Crystal record: Sc2PdSi2 (P4/mbm)

The starting structure is a calculated one from the Open Quantum Materials Database.

The geometry is from r2SCAN (our DFT code, 500 eV cutoff) under symmetry constraints. Single-point runs followed with the hybrid HSE06 (our DFT code). Values from PBEsol (our DFT code) and the machine-learned potential PET-OMAD-S follow a separate relaxation.

Computing times, on virtual CPUs of a shared AMD EPYC server
Method | k-points | One run
r2SCAN (our DFT code) | 5×5×8 | 39 s on 1 CPU
r2SCAN (GPAW) | 5×5×8 | not given
PBEsol (our DFT code) | 5×5×8 | 21 s on 1 CPU
TM (VASP) | 5×5×8 | not given
r2SCAN+D3(BJ) (our DFT code) | 5×5×8 | 19 s on 1 CPU
HSE06 (our DFT code) | 5×5×8 | 50 s on 4 CPUs
PET-OMAD-S | n/a | under 1 s on 1 CPU
One run is the wall time to compute the 10-atom cell from scratch, at fixed geometry with those k-points, plus any analysis of its bands, orbitals and charges, which differs between methods.

HSE06 tends to make a metal's bands too wide and its moments too large, so a GGA is often nearer to measurement. The density of states is a broadened average over interpolated bands, and can be 20% or more from the value at the Fermi level itself.

Property | Method and value
Formation energy (eV/atom) | r2SCAN gives −0.967, PBEsol gives −0.997, PET-OMAD-S gives −1.027
Volume per atom (Å³) | r2SCAN gives 16.91, PBEsol gives 16.53, PET-OMAD-S gives 16.52
Bulk modulus (GPa) | PBEsol gives 129, PET-OMAD-S gives 114
Density of states at E_F (states/eV per atom) | r2SCAN gives 0.52, HSE06 gives 0.38, PBEsol gives 0.55
Shear modulus (GPa) | PBEsol gives 81, PET-OMAD-S gives 74
Debye temperature from elasticity (K) | PBEsol gives 518, PET-OMAD-S gives 496
Highest phonon at Γ (cm⁻¹) | PBEsol gives 415, PET-OMAD-S gives 407

It has no band gap in r2SCAN. It has none in HSE06 either.

At 0 K, PBEsol finds no imaginary vibration at the zone centre.

data_Sc2PdSi2
_symmetry_space_group_name_H-M 'P4/mbm'
_symmetry_Int_Tables_number 127
_cell_length_a 6.36
_cell_length_b 6.36
_cell_length_c 4.181
_cell_angle_alpha 90
_cell_angle_beta 90
_cell_angle_gamma 90
loop_
_atom_site_label
_atom_site_fract_x
_atom_site_fract_y
_atom_site_fract_z
Si1 0.1347 0.3653 0.5
Sc1 0.3304 0.1696 0
Pd1 0 0 0.5